Relaxed structures: CsPbBr3

In CsPbBr3, a fraction x of the Cs atoms was replaced by K. Every composition used one cell of 10 atoms with 2 of these sites, and the atoms and the lattice relaxed.

KPbBr3 (Amm2), unstable to distortion according to a learned potential, relaxed in PBEsol (VASP):
{"group": "Amm2", "cell": {"a": 5.842, "b": 11.32, "c": 11.318}, "sites": [["Br", "2a", 0, 0, 0.3073], ["Br", "2a", 0, 0, 0.6414], ["Br", "4d", 0, 0.1672, 0.9942], ["Br", "4e", 0.5, 0.2234, 0.2487], ["K", "2b", 0.5, 0, 0.0479], ["K", "2b", 0.5, 0, 0.4619], ["Pb", "4d", 0, 0.2435, 0.7419]]}
